Relaxed structures: YInSe3

Films of YInSe3 with (11-20) faces were cut to different thicknesses. Each has the bulk's composition, and bare surfaces. The in-plane lattice was held at the bulk's, and all atoms relaxed.

YInSe3 (R3c), relaxed in PBEsol (GPAW):
{"group": "R3c", "cell": {"a": 7.043, "c": 18.706}, "sites": [["In", "6a", 0, 0, 0.2053], ["Se", "18b", 0.0399, 0.3607, 0.268], ["Y", "6a", 0, 0, 0.4992]]}

The (11-20) surface of YInSe3 (R3c), 3.5 Å film, relaxed in PBEsol (GPAW):
10
Lattice="10.2483 0.0026 0 -0.5682 7.4224 0 0 0 15.8257" pbc="T T F"
Se 2.542 4.296 6.748
Se 5.253 6.158 7.302
Se 8.175 1.767 7.439
In 2.601 6.724 7.648
Y 5.247 3.456 7.688
Y 0.123 3.455 8.138
In 7.726 6.726 8.178
Se 3.051 1.766 8.387
Se 0.129 6.156 8.524
Se 7.666 4.297 9.078

The (11-20) surface of YInSe3 (R3c), 10.6 Å film, relaxed in PBEsol (GPAW):
30
Lattice="10.2483 0.0026 0 -0.5682 7.4224 0 0 0 22.878" pbc="T T F"
Se 9.129 1.611 6.186
Se 2.472 4.048 6.786
Se 4.956 6.582 6.995
In 7.38 0.882 7.833
Y -0.045 3.56 7.78
Y 4.754 3.944 8.246
In 2.598 6.415 8.318
Se 0.03 6.363 8.54
Se 7.429 3.516 8.871
Se 4.078 1.382 9.454
Se 7.679 0.042 10.315
Se 0.403 2.62 10.325
Se 3.68 5.082 10.461
Y -0.424 7.364 11.1
In 7.94 2.657 11.387
In 2.815 2.655 11.491
Y 4.7 7.366 11.778
Se 8.804 5.084 12.417
Se 2.555 0.041 12.563
Se 5.527 2.622 12.553
Se 9.202 1.383 13.424
Se 2.305 3.515 14.007
Se 5.154 6.364 14.338
Y 9.879 3.945 14.632
In 7.722 6.416 14.56
In 2.256 0.88 15.045
Y 5.079 3.561 15.098
Se -0.168 6.581 15.883
Se 7.596 4.049 16.092
Se 4.005 1.61 16.692

The (11-20) surface of YInSe3 (R3c), 14.1 Å film, relaxed in PBEsol (GPAW):
40
Lattice="10.2483 0.0026 0 -0.5682 7.4224 0 0 0 26.4042" pbc="T T F"
Se 9.054 1.412 6.46
Se 2.276 4.136 6.763
Se 4.952 6.424 6.84
Y -0.163 3.46 7.949
In 7.178 7.261 7.919
Y 4.725 3.859 7.989
In 2.564 6.379 8.302
Se 7.444 4.363 8.721
Se 0.043 6.212 8.873
Se 3.942 1.433 9.265
Se 3.893 5.114 10.291
Se 7.693 0.55 10.431
Se 0.39 2.49 10.462
In 7.924 3.235 11.122
In 2.844 2.919 11.446
Y -0.552 7.225 11.424
Y 5.119 0.155 11.517
Se 5.54 2.765 12.409
Se 2.527 0.344 12.582
Se 8.766 5.023 12.818
Se 9.051 1.312 13.586
Se 2.242 4.056 13.823
Se 5.256 6.476 13.995
Y 4.835 3.866 14.887
Y -0.268 3.514 14.98
In 2.56 6.63 14.958
In 7.639 6.946 15.282
Se 0.106 6.201 15.942
Se 7.409 4.262 15.973
Se 4.177 1.402 16.113
Se 3.658 5.144 17.139
Se 0.327 2.501 17.531
Se 7.728 0.652 17.684
In 2.848 2.667 18.102
Y 5.009 0.148 18.415
In 7.462 3.549 18.485
Y -0.447 7.171 18.455
Se 2.561 0.425 19.641
Se 5.236 2.713 19.564
Se 8.77 5.123 19.944
